Relaxed structures: Ru2Co3Ag3

In Ru2Co3Ag3, every Co atom was replaced by Ni, Rh, Ir or Pt. Each began in the structure of Ru2Co3Ag3, and the atoms and the lattice relaxed within its symmetry.

Ru2Ir3Ag3 (Pmm2), held on the lattice of Ru2Co3Ag3, relaxed in PBEsol:
{"group": "Pmm2", "cell": {"a": 4.308, "b": 5.393, "c": 4.753}, "sites": [["Ag", "1a", 0, 0, 0.8314], ["Ag", "2h", 0.5, 0.2509, 0.6668], ["Ir", "1d", 0.5, 0.5, 0.1627], ["Ir", "2g", 0, 0.2545, 0.3258], ["Ru", "1b", 0, 0.5, 0.842], ["Ru", "1c", 0.5, 0, 0.1786]]}
